Orthorhombic Zr4PbGe from first principles

This crystal was built from Zr2Ge (P4/nmm) by replacing 50% of the Ge by Sn in an ordered pattern, then replacing Sn by Pb.

Structure relaxed by r2SCAN in our DFT code. Relaxed separately: the hybrid HSE06 (our DFT code), PBEsol (our DFT code) and the machine-learned potential PET-OMat-S.

Computing times, on virtual CPUs of a shared Intel Xeon server
Method | k-points | One run
r2SCAN (our DFT code) | 6×6×6 | 2.7 min on 1 CPU
PBEsol (our DFT code) | 6×6×6 | 2.1 min on 1 CPU
rSCAN (VASP) | 6×6×6 | not given
HSE06 (our DFT code) | 6×6×6 | 89 s on 12 CPUs
HISS (our DFT code) | 6×6×6 | 97 s on 12 CPUs
PET-OMat-S | n/a | under 1 s on 1 CPU
One run is the wall time to compute the 12-atom cell from scratch, at fixed geometry with those k-points, plus any analysis of its bands, orbitals and charges, which differs between methods.

HSE06 tends to make a metal's bands too wide and its moments too large, so a GGA is often nearer to measurement. The density of states is a broadened average over interpolated bands, and can be 20% or more from the value at the Fermi level itself.

The crystal is orthorhombic (Imma). Its primitive cell in extended XYZ format, in Å:
12
Lattice="-4.0604 4.0604 0 -4.0884 -4.0884 0 4.0744 0.014 7.9456" pbc="T T T"
Pb 2.037 0.007 5.726
Pb -4.067 2.023 2.22
Ge -2.037 -0.007 5.777
Ge -4.081 -2.051 2.169
Zr -4.065 -4.065 0
Zr -4.098 -0.038 0
Zr -2.068 -2.068 0
Zr -6.095 -2.034 0
Zr -6.112 -0.021 2.781
Zr -2.037 -0.007 2.929
Zr 0.007 2.037 5.017
Zr -0.007 -2.037 5.165

Property | r2SCAN | HSE06 | PBEsol | PET-OMat-S
Formation energy (eV/atom) | −0.492 | −0.486 | −0.468 | −0.394
Volume per atom (Å³) | 21.98 | 21.80 | 21.30 | 22.10
Bulk modulus (GPa) | n/a | n/a | 113 | 104
Density of states within 0.4 eV of E_F (states/eV per atom) | 0.73 | 0.60 | 0.75 | n/a
Highest phonon at Γ (cm⁻¹) | 253 | n/a | 246 | 243

It has no band gap in r2SCAN, and the states at the Fermi level are mainly Zr d. It has none in HSE06 or HISS either. GAM in the program VASP disagrees on the formation energy, giving −0.202 eV/atom.

At 0 K, r2SCAN finds no imaginary vibration at the zone centre.